Tetragonal Ti3Ru2Zn from first principles

Ti3Ru2Zn was built from Ti3Ru2Ir (P4/mmm) by replacing Ir by Zn.

Structure relaxed by r2SCAN in a DFT program. Relaxed separately: the hybrid HSE06, PBEsol and the machine-learned potential PET-OMAD-S.

Computing times, on virtual CPUs of a shared AMD EPYC server
Method | k-points | One run
r2SCAN | 13×13×5 | 39 s on 1 CPU
PBEsol | 13×13×5 | 31 s on 1 CPU
r2SCAN+SOC | 13×13×5 | 78 s on 1 CPU
HSE06 | 12×12×5 | 32 s on 8 CPUs
PET-OMAD-S | n/a | under 1 s on 1 CPU
One run is the wall time to compute the 6-atom cell from scratch, at fixed geometry with those k-points, plus any analysis of its bands, orbitals and charges, which differs between methods.

The crystal is tetragonal (P4/mmm). Its primitive cell in fractional coordinates:
a, b, c = 3.087, 3.087, 9.236 Å; α, β, γ = 90°, 90°, 90°
Ti 0 0 0
Ti 0 0 0.3272
Ti 0 0 0.6728
Ru 0.5 0.5 0.1669
Ru 0.5 0.5 0.8331
Zn 0.5 0.5 0.5

Property | r2SCAN | HSE06 | PBEsol | PET-OMAD-S
Formation energy (eV/atom) | −0.636 | −0.715 | −0.573 | −0.538
Volume per atom (Å³) | 14.67 | 14.58 | 14.38 | 14.42
Bulk modulus (GPa) | n/a | n/a | 187 | 165
Shear modulus (GPa) | n/a | n/a | 92 | 84
Debye temperature from elasticity (K) | n/a | n/a | 467 | 444
Highest TO phonon at Γ (cm⁻¹) | n/a | n/a | 336 | 327

It has no band gap in r2SCAN. It has none in HSE06 either.

At 0 K, PBEsol finds no imaginary vibration at the zone centre.